Relaxed structures: InGaAsSb

The amount of Te in InGaAsSb was varied, by putting it in place of one Sb atom (next to 2 Ga and 2 In) in cells of 36 and 24 atoms. In each cell the atoms and the lattice relaxed.

InGaAsSb (Cm), relaxed in BEEF-vdW (VASP):
{"group": "Cm", "cell": {"a": 16.44, "b": 4.392, "c": 10.533, "beta": 105.94}, "sites": [["As", "2a", 0.0221, 0.5, 0.1506], ["As", "2a", 0.0725, 0.5, 0.7624], ["As", "2a", 0.3431, 0.5, 0.8306], ["Ga", "2a", 0.0583, 0, 0.6268], ["Ga", "2a", 0.1064, 0, 0.2138], ["Ga", "2a", 0.217, 0.5, 0.931], ["In", "2a", 0.2773, 0.5, 0.5676], ["In", "2a", 0.3967, 0, 0.2703], ["In", "2a", 0.4452, 0, 0.8887], ["Sb", "2a", 0.1694, 0, 0.4811], ["Sb", "2a", 0.2302, 0, 0.0853], ["Sb", "2a", 0.4097, 0.5, 0.4437]]}

InGaAsSb (Cm), relaxed in r2SCAN+D3(BJ)-ATM (our DFT code):
{"group": "Cm", "cell": {"a": 16.049, "b": 4.282, "c": 10.277, "beta": 105.86}, "sites": [["As", "2a", 0.0224, 0.5, 0.1502], ["As", "2a", 0.0726, 0.5, 0.7624], ["As", "2a", 0.3431, 0.5, 0.8314], ["Ga", "2a", 0.0585, 0, 0.6276], ["Ga", "2a", 0.1059, 0, 0.2137], ["Ga", "2a", 0.2169, 0.5, 0.931], ["In", "2a", 0.2775, 0.5, 0.5681], ["In", "2a", 0.3966, 0, 0.2692], ["In", "2a", 0.4453, 0, 0.8882], ["Sb", "2a", 0.169, 0, 0.4806], ["Sb", "2a", 0.2299, 0, 0.0856], ["Sb", "2a", 0.4101, 0.5, 0.444]]}

Te substituting for Sb (next to 2 Ga and 2 In) in InGaAsSb (Cm), 11.1% Te, relaxed in r2SCAN (our DFT code):
36
Lattice="-2.7949 0 9.9553 -8.0261 -6.5087 -0.0215 8.0261 -6.5087 0.0215" pbc="T T T"
Ga 4.35 -8.687 0.688
Ga -3.691 -6.509 0.678
Ga 4.35 -4.33 0.688
In 0.563 -10.853 1.109
In 0.542 -6.509 1.101
In 0.563 -2.165 1.109
As 2.028 -8.667 1.672
As -6.003 -6.509 1.682
As 2.028 -4.35 1.672
As -1.852 -10.83 2.365
As -1.849 -6.509 2.36
As -1.852 -2.188 2.365
Ga 6.128 -6.509 3.644
Ga -1.972 -8.663 3.677
Ga -1.972 -4.355 3.677
In 2.34 -8.755 4.279
In -5.661 -6.509 4.3
In 2.34 -4.262 4.279
Sb -4.153 -8.674 5.181
Te 3.856 -6.509 5.194
Sb -4.153 -4.344 5.181
Sb -0.122 -8.663 5.545
Sb -8.158 -6.509 5.539
Sb -0.122 -4.354 5.545
In -0.359 -10.836 7.268
In -0.37 -6.509 7.28
In -0.359 -2.181 7.268
Ga -3.883 -8.67 7.842
Ga -3.883 -4.347 7.842
Ga 4.181 -6.509 7.966
As -2.726 -10.828 8.452
As -2.735 -6.509 8.452
As -2.726 -2.189 8.452
Sb -6.249 -8.672 9.107
Sb 1.772 -6.509 9.135
Sb -6.249 -4.346 9.107

Te substituting for Sb (next to 2 Ga and 2 In) in InGaAsSb (Cm), 11.1% Te, relaxed in PBEsol (our DFT code):
36
Lattice="-2.7713 0 9.918 -7.9828 -6.484 -0.0283 7.9828 -6.484 0.0283" pbc="T T T"
Ga 4.326 -8.654 0.684
Ga -3.673 -6.484 0.669
Ga 4.326 -4.314 0.684
In 0.558 -10.813 1.11
In 0.539 -6.484 1.099
In 0.558 -2.155 1.11
As 2.012 -8.635 1.667
As -5.974 -6.484 1.675
As 2.012 -4.333 1.667
As -1.84 -6.484 2.349
As -1.843 -10.788 2.356
As -1.843 -2.18 2.356
Ga 6.102 -6.484 3.639
Ga -1.951 -8.629 3.658
Ga -1.951 -4.339 3.658
In 2.339 -8.719 4.265
In -5.624 -6.484 4.282
In 2.339 -4.249 4.265
Sb -4.121 -8.639 5.161
Te 3.843 -6.484 5.182
Sb -4.121 -4.329 5.161
Sb -0.115 -8.629 5.527
Sb -8.109 -6.484 5.52
Sb -0.115 -4.339 5.527
In -0.352 -10.792 7.243
In -0.352 -2.176 7.243
In -0.363 -6.484 7.256
Ga -3.853 -8.638 7.808
Ga -3.853 -4.33 7.808
Ga 4.169 -6.484 7.929
As -2.709 -10.786 8.425
As -2.719 -6.484 8.425
As -2.709 -2.182 8.425
Sb -6.21 -8.638 9.068
Sb 1.77 -6.484 9.1
Sb -6.21 -4.33 9.068

Te substituting for Sb (next to 2 Ga and 2 In) in InGaAsSb (Cm), 11.1% Te, relaxed in BEEF-vdW (VASP):
36
Lattice="-2.8481 0 10.1687 -8.1905 -6.6333 -0.0253 8.1905 -6.6333 0.0253" pbc="T T T"
Ga 4.439 -8.849 0.701
Ga -3.764 -6.633 0.695
Ga 4.439 -4.417 0.701
In 0.578 -11.063 1.13
In 0.556 -6.633 1.123
In 0.578 -2.204 1.13
As 2.068 -8.833 1.714
As -6.126 -6.633 1.724
As 2.068 -4.433 1.714
As -1.89 -11.036 2.41
As -1.886 -6.633 2.412
As -1.89 -2.231 2.41
Ga 6.262 -6.633 3.729
Ga -2.01 -8.829 3.765
Ga -2.01 -4.437 3.765
In 2.387 -8.923 4.372
In -5.779 -6.633 4.394
In 2.387 -4.344 4.372
Sb -4.243 -8.839 5.289
Te 3.93 -6.633 5.301
Sb -4.243 -4.427 5.289
Sb -0.123 -8.831 5.667
Sb -8.323 -6.633 5.661
Sb -0.123 -4.435 5.667
In -0.357 -11.044 7.424
In -0.372 -6.633 7.43
In -0.357 -2.222 7.424
Ga -3.962 -8.835 8.004
Ga -3.962 -4.432 8.004
Ga 4.272 -6.633 8.128
As -2.773 -11.034 8.635
As -2.783 -6.633 8.636
As -2.773 -2.232 8.635
Sb -6.376 -8.837 9.304
Sb 1.809 -6.633 9.327
Sb -6.376 -4.43 9.304

Te substituting for Sb (next to 2 Ga and 2 In) in InGaAsSb (Cm), 11.1% Te, relaxed in r2SCAN+D3(BJ)-ATM (our DFT code):
36
Lattice="-2.7846 0 9.91 -7.9919 -6.4823 -0.0201 7.9919 -6.4823 0.0201" pbc="T T T"
Ga 4.331 -8.652 0.683
Ga -3.677 -6.482 0.675
Ga 4.331 -4.312 0.683
In 0.557 -10.809 1.106
In 0.537 -6.482 1.098
In 0.557 -2.156 1.106
As 2.019 -8.632 1.661
As -5.978 -6.482 1.673
As 2.019 -4.333 1.661
As -1.845 -10.785 2.356
As -1.843 -6.482 2.35
As -1.845 -2.179 2.356
Ga 6.1 -6.482 3.625
Ga -1.964 -8.627 3.658
Ga -1.964 -4.338 3.658
In 2.331 -8.719 4.258
In -5.637 -6.482 4.281
In 2.331 -4.245 4.258
Sb -4.133 -8.638 5.16
Te 3.841 -6.482 5.171
Sb -4.133 -4.326 5.16
Sb -0.122 -8.627 5.519
Sb -8.125 -6.482 5.515
Sb -0.122 -4.337 5.519
In -0.36 -10.791 7.237
In -0.37 -6.482 7.249
In -0.36 -2.173 7.237
Ga -3.867 -8.635 7.808
Ga -3.867 -4.33 7.808
Ga 4.163 -6.482 7.927
As -2.718 -10.784 8.414
As -2.727 -6.482 8.414
As -2.718 -2.181 8.414
Sb -6.223 -8.636 9.066
Sb 1.765 -6.482 9.091
Sb -6.223 -4.328 9.066

Te substituting for Sb (next to 2 Ga and 2 In) in InGaAsSb (Cm), 11.1% Te, relaxed in HSE06 (our DFT code):
36
Lattice="-2.8044 0 9.9475 -8.026 -6.5183 -0.0139 8.026 -6.5183 0.0139" pbc="T T T"
Ga 4.353 -8.699 0.683
Ga -3.686 -6.518 0.679
Ga 4.353 -4.337 0.683
In 0.573 -10.867 1.103
In 0.553 -6.518 1.097
In 0.573 -2.169 1.103
As 2.029 -8.68 1.673
As -6.002 -6.518 1.687
As 2.029 -4.357 1.673
As -1.837 -10.845 2.365
As -1.836 -6.518 2.361
As -1.837 -2.192 2.365
Ga 6.115 -6.518 3.633
Ga -1.982 -8.675 3.677
Ga -1.982 -4.361 3.677
In 2.33 -8.765 4.278
In -5.673 -6.518 4.304
In 2.33 -4.271 4.278
Sb -4.168 -8.685 5.175
Te 3.843 -6.518 5.176
Sb -4.168 -4.351 5.175
Sb -0.129 -8.675 5.547
Sb -8.167 -6.518 5.546
Sb -0.129 -4.362 5.547
In -0.369 -10.851 7.26
In -0.38 -6.518 7.274
In -0.369 -2.185 7.26
Ga -3.892 -8.682 7.839
Ga -3.892 -4.355 7.839
Ga 4.17 -6.518 7.954
As -2.732 -10.842 8.442
As -2.742 -6.518 8.444
As -2.732 -2.195 8.442
Sb -6.262 -8.685 9.099
Sb 1.757 -6.518 9.121
Sb -6.262 -4.351 9.099

Te substituting for Sb (next to 2 Ga and 2 In) in InGaAsSb (Cm), 16.7% Te, relaxed in r2SCAN (our DFT code):
24
Lattice="-8.001 2.1903 0.0019 -0.0011 8.757 0.0015 2.8139 4.3765 -9.9115" pbc="T T T"
Ga -0.855 6.573 -9.238
Ga -0.843 10.941 -9.237
In -4.645 8.754 -8.815
In -4.627 13.131 -8.81
As -3.173 6.576 -8.251
As -3.171 10.932 -8.257
As 0.964 6.554 -7.539
As 0.977 10.96 -7.538
Ga 0.846 4.377 -6.273
Ga 0.894 8.757 -6.327
In -2.853 6.483 -5.647
In -2.888 11.026 -5.65
Te -1.365 8.763 -4.764
Sb -1.316 4.365 -4.741
Sb -5.32 6.585 -4.388
Sb -5.352 10.939 -4.364
In -5.573 4.397 -2.683
In -5.585 8.748 -2.663
Ga -1.069 4.371 -2.069
Ga -1.034 8.759 -1.977
As 0.059 2.206 -1.514
As 0.048 6.547 -1.505
Sb -3.441 4.379 -0.827
Sb -3.45 8.761 -0.816

Te substituting for Sb (next to 2 Ga and 2 In) in InGaAsSb (Cm), 16.7% Te, relaxed in PBEsol (our DFT code):
24
Lattice="-7.9581 2.1831 0.0009 -0.0016 8.7264 0.0017 2.7973 4.3607 -9.864" pbc="T T T"
Ga -0.855 6.551 -9.198
Ga -0.839 10.904 -9.197
In -4.626 8.722 -8.77
In -4.604 13.085 -8.764
As -3.163 6.553 -8.212
As -3.16 10.891 -8.224
As 0.954 6.532 -7.5
As 0.971 10.921 -7.5
Ga 0.89 8.727 -6.295
Ga 0.848 4.362 -6.249
In -2.827 6.459 -5.618
In -2.874 10.987 -5.625
Sb -1.3 4.344 -4.716
Te -1.357 8.735 -4.741
Sb -5.287 6.568 -4.367
Sb -5.325 10.901 -4.335
In -5.544 4.387 -2.674
In -5.558 8.717 -2.646
Ga -1.066 4.353 -2.059
Ga -1.03 8.728 -1.98
As 0.054 2.197 -1.507
As 0.039 6.522 -1.496
Sb -3.427 4.365 -0.824
Sb -3.433 8.732 -0.812

Te substituting for Sb (next to 2 Ga and 2 In) in InGaAsSb (Cm), 16.7% Te, relaxed in BEEF-vdW (VASP):
24
Lattice="-8.1749 2.2305 -0.0007 -0.002 8.9145 0.0017 2.8713 4.4548 -10.147" pbc="T T T"
Ga -0.883 6.684 -9.457
Ga -0.872 11.137 -9.456
In -4.75 8.914 -9.03
In -4.728 13.366 -9.031
As -3.249 6.694 -8.443
As -3.246 11.129 -8.444
As 0.978 6.668 -7.726
As 0.992 11.162 -7.729
Ga 0.897 8.918 -6.472
Ga 0.851 4.454 -6.408
In -2.924 6.599 -5.786
In -2.963 11.226 -5.784
Te -1.413 8.921 -4.873
Sb -1.358 4.444 -4.846
Sb -5.44 6.706 -4.498
Sb -5.479 11.14 -4.473
In -5.676 4.479 -2.754
In -5.689 8.908 -2.738
Ga -1.093 4.449 -2.118
Ga -1.049 8.916 -2.021
As 0.08 2.252 -1.549
As 0.069 6.658 -1.543
Sb -3.513 4.455 -0.846
Sb -3.523 8.916 -0.839

Te substituting for Sb (next to 2 Ga and 2 In) in InGaAsSb (Cm), 16.7% Te, relaxed in r2SCAN+D3(BJ)-ATM (our DFT code):
24
Lattice="-7.9662 2.182 0.0039 -0.0012 8.7236 0.0016 2.8041 4.3596 -9.8622" pbc="T T T"
Ga -0.849 6.548 -9.193
Ga -0.837 10.9 -9.192
In -4.626 8.72 -8.766
In -4.606 13.081 -8.762
As -3.158 6.551 -8.212
As -3.156 10.889 -8.219
As 0.961 6.529 -7.499
As 0.975 10.918 -7.498
Ga 0.892 8.724 -6.297
Ga 0.847 4.36 -6.244
In -2.835 6.457 -5.618
In -2.874 10.985 -5.621
Sb -1.304 4.347 -4.716
Te -1.356 8.731 -4.738
Sb -5.292 6.561 -4.365
Sb -5.327 10.897 -4.339
In -5.55 4.381 -2.667
In -5.563 8.714 -2.646
Ga -1.065 4.354 -2.057
Ga -1.03 8.725 -1.969
As 0.055 2.197 -1.507
As 0.043 6.522 -1.498
Sb -3.426 4.363 -0.822
Sb -3.434 8.727 -0.811

Te substituting for Sb (next to 2 Ga and 2 In) in InGaAsSb (Cm), 16.7% Te, relaxed in HSE06 (our DFT code):
24
Lattice="-8.0095 2.1898 -0.0071 -0.0013 8.7543 0.0023 2.8054 4.3741 -9.9186" pbc="T T T"
Ga -0.868 6.568 -9.253
Ga -0.859 10.937 -9.251
In -4.651 8.751 -8.827
In -4.633 13.129 -8.823
As -3.186 6.574 -8.253
As -3.186 10.929 -8.256
As 0.961 6.548 -7.555
As 0.973 10.957 -7.554
Ga 0.839 4.374 -6.277
Ga 0.889 8.754 -6.334
In -2.862 6.486 -5.65
In -2.895 11.021 -5.65
Te -1.378 8.761 -4.762
Sb -1.329 4.367 -4.745
Sb -5.331 6.578 -4.399
Sb -5.363 10.935 -4.375
In -5.58 4.392 -2.697
In -5.593 8.744 -2.682
Ga -1.079 4.37 -2.072
Ga -1.045 8.757 -1.971
As 0.066 2.205 -1.511
As 0.055 6.547 -1.503
Sb -3.455 4.377 -0.84
Sb -3.468 8.757 -0.832
